Relaxed structures: SnPbSe2

Biaxial strain was applied to SnPbSe2 in the (10-10) plane. Positive strain is tensile. Indices refer to the conventional cell of the ordered crystal (R-3m). On the cubic axes of the simpler crystal in which Pb and Sn aren't told apart, (10-10) is of the type {211}. The atoms and the rest of the lattice relaxed, so that the only stress is the imposed one.

SnPbSe2 (R-3m), -1.2% biaxial strain in the (10-10) plane, relaxed in PBEsol (VASP):
{"group": "C2/m", "cell": {"a": 7.461, "b": 4.208, "c": 7.292, "beta": 109.34}, "sites": [["Pb", "2d", 0, 0.5, 0.5], ["Se", "4i", 0.2471, 0.5, 0.2416], ["Sn", "2a", 0, 0, 0]]}

SnPbSe2 (R-3m), -1.2% biaxial strain in the (10-10) plane, relaxed in PBE (CP2K):
{"group": "C2/m", "cell": {"a": 7.607, "b": 4.295, "c": 7.438, "beta": 109.41}, "sites": [["Pb", "2d", 0, 0.5, 0.5], ["Se", "4i", 0.2476, 0.5, 0.2432], ["Sn", "2a", 0, 0, 0]]}

SnPbSe2 (R-3m), -2.4% biaxial strain in the (10-10) plane, relaxed in PBEsol (VASP):
{"group": "C2/m", "cell": {"a": 7.547, "b": 4.157, "c": 7.198, "beta": 109.23}, "sites": [["Pb", "2d", 0, 0.5, 0.5], ["Se", "4i", 0.247, 0.5, 0.2416], ["Sn", "2a", 0, 0, 0]]}

SnPbSe2 (R-3m), -2.4% biaxial strain in the (10-10) plane, relaxed in PBE (CP2K):
{"group": "C2/m", "cell": {"a": 7.684, "b": 4.243, "c": 7.345, "beta": 109.37}, "sites": [["Pb", "2d", 0, 0.5, 0.5], ["Se", "4i", 0.2474, 0.5, 0.2432], ["Sn", "2a", 0, 0, 0]]}

SnPbSe2 (R-3m), -3.6% biaxial strain in the (10-10) plane, relaxed in PBEsol (VASP):
{"group": "C2/m", "cell": {"a": 7.639, "b": 4.106, "c": 7.102, "beta": 109.1}, "sites": [["Pb", "2d", 0, 0.5, 0.5], ["Se", "4i", 0.2468, 0.5, 0.2416], ["Sn", "2a", 0, 0, 0]]}

SnPbSe2 (R-3m), -3.6% biaxial strain in the (10-10) plane, relaxed in PBE (GPAW):
{"group": "C2/m", "cell": {"a": 7.752, "b": 4.177, "c": 7.229, "beta": 109.26}, "sites": [["Pb", "2d", 0, 0.5, 0.5], ["Se", "4i", 0.2468, 0.5, 0.2419], ["Sn", "2a", 0, 0, 0]]}

SnPbSe2 (R-3m), -3.6% biaxial strain in the (10-10) plane, relaxed in r2SCAN (VASP):
{"group": "C2/m", "cell": {"a": 7.715, "b": 4.159, "c": 7.196, "beta": 109.24}, "sites": [["Pb", "2d", 0, 0.5, 0.5], ["Se", "4i", 0.2468, 0.5, 0.2418], ["Sn", "2a", 0, 0, 0]]}

SnPbSe2 (R-3m), -3.6% biaxial strain in the (10-10) plane, other dimensions held, relaxed in PBEsol (VASP):
{"group": "C2/m", "cell": {"a": 7.377, "b": 4.106, "c": 7.15, "beta": 110.12}, "sites": [["Pb", "2d", 0, 0.5, 0.5], ["Se", "4i", 0.2469, 0.5, 0.2411], ["Sn", "2a", 0, 0, 0]]}

SnPbSe2 (R-3m), -3.6% biaxial strain in the (10-10) plane, other dimensions held, relaxed in PBE (CP2K):
{"group": "C2/m", "cell": {"a": 7.53, "b": 4.191, "c": 7.291, "beta": 110.14}, "sites": [["Pb", "2d", 0, 0.5, 0.5], ["Se", "4i", 0.2474, 0.5, 0.2428], ["Sn", "2a", 0, 0, 0]]}
